Orthorhombic ZrHf2TiSe8 from first principles

This crystal was derived from ZrTi3O8 (C222; itself made from TiO2 by substitution) by replacing 66.7% of the Ti by Hf in an ordered pattern, then replacing O by Se.

PBE: plane-wave DFT (VASP), gave the structure
MACE-MPA-0: machine-learned potential, relaxed for itself

Computing times, on virtual CPUs of a shared server
Method | k-points | One run
PBE (VASP) | 6×6×5 | 3.9 min on 8 CPUs
TPSS (VASP) | 6×6×5 | 7.5 min on 12 CPUs
MACE-MPA-0 | n/a | under 1 s on 1 CPU
One run is the wall time to compute the 12-atom cell from scratch, at fixed geometry with those k-points, plus any analysis of its bands, orbitals and charges, which differs between methods.

The cell's proportions changed by 23% as it relaxed. The density of states is a broadened average over interpolated bands, and can be 20% or more from the value at the Fermi level itself.

Orthorhombic, C222 (No. 21), with a = 7.455 Å, b = 11.262 Å, c = 7.458 Å
Se 8l (0.247, 0.0150, 0.244), 4g (0, 0.2263, 0), 4h (0, 0.2621, 1/2)
Ti 2a (0, 0, 0)
Hf 4k (1/4, 1/4, 0.250)
Zr 2c (0, 1/2, 1/2)

At 0 K, MACE-MPA-0 finds it unstable, with imaginary vibration at the zone centre (down to 84i cm⁻¹).

Formation energy (eV/atom): PBE gives −1.114, MACE-MPA-0 gives −1.111
Volume per atom (Å³): PBE gives 26.09, MACE-MPA-0 gives 26.43
Density of states within 0.4 eV of E_F (states/eV per atom): PBE gives 0.22

It has no band gap in PBE, and the states at the Fermi level are mainly Se p and Ti d.